Relaxed structures: GaAl3As2Sb2

In GaAl3As2Sb2, every Al atom was replaced by B or In. Each began in the structure of GaAl3As2Sb2, and the atoms and the lattice relaxed within its symmetry.

GaIn3As2Sb2 (P3m1), relaxed in PBEsol (VASP):
{"group": "P3m1", "cell": {"a": 4.375, "c": 14.476}, "sites": [["As", "1c", "2/3", "1/3", 0.4351], ["As", "1c", "2/3", "1/3", 0.9471], ["Ga", "1b", "1/3", "2/3", 0.9935], ["In", "1b", "1/3", "2/3", 0.4934], ["In", "1c", "2/3", "1/3", 0.2531], ["In", "1c", "2/3", "1/3", 0.7645], ["Sb", "1b", "1/3", "2/3", 0.1773], ["Sb", "1b", "1/3", "2/3", 0.6881]]}
